Monoclinic Ti4NiCu3Al4 from first principles

The starting structure is that of TiCuAl (Amm2), with 1/4 of the Cu replaced by Ni in one ordered arrangement.

Method
Structure relaxed by PBE in the program VASP. Also run on that structure: LDA (Quantum ESPRESSO). Relaxed separately: the machine-learned potential PET-OMat-S.

Computing times, on virtual CPUs of a shared server
Method | k-points | One run
PBE (VASP) | 8×4×8 | not given
LDA (Quantum ESPRESSO) | 8×4×8 | 17 min on 16 CPUs
PET-OMat-S | n/a | under 1 s on 1 CPU
One run is the wall time to compute the 12-atom cell from scratch, at fixed geometry with those k-points, plus any analysis of its bands, orbitals and charges, which differs between methods.

Bulk Ti4NiCu3Al4 was computed with parallel spins. At its relaxed geometry under PBE, one antiparallel start ends about 50 meV per magnetic atom higher, and no other order was tried.

Structure
data_Ti4NiCu3Al4
_symmetry_space_group_name_H-M 'Pm'
_symmetry_Int_Tables_number 6
_cell_length_a 4.975
_cell_length_b 8.067
_cell_length_c 4.981
_cell_angle_alpha 90
_cell_angle_beta 118.61
_cell_angle_gamma 90
loop_
_atom_site_label
_atom_site_fract_x
_atom_site_fract_y
_atom_site_fract_z
Al1 0.9956 0.2628 0.011
Al2 0.836 0 0.6499
Al3 0.3513 0 0.1607
Ti1 0.3322 0.1992 0.6593
Ti2 0.662 0.3225 0.3378
Ni1 0.173 0.5 0.3482
Cu1 0.8389 0 0.1636
Cu2 0.6523 0.5 0.8304
Cu3 0.1691 0.5 0.8308

Stability
At 0 K, PET-OMat-S finds no imaginary vibration in a supercell of 48 atoms.

Properties
Formation energy (eV/atom): PBE gives −0.337, PET-OMat-S gives −0.355
Spin moment per atom (μB): PBE gives 0.35, LDA gives 0.15
Volume per atom (Å³): PBE gives 14.62, PET-OMat-S gives 14.55
Bulk modulus (GPa): PET-OMat-S gives 120

It has no band gap in PBE, and the states at the Fermi level are mainly Ti d. The force field EAM has no result, as it relaxes the crystal to another structure.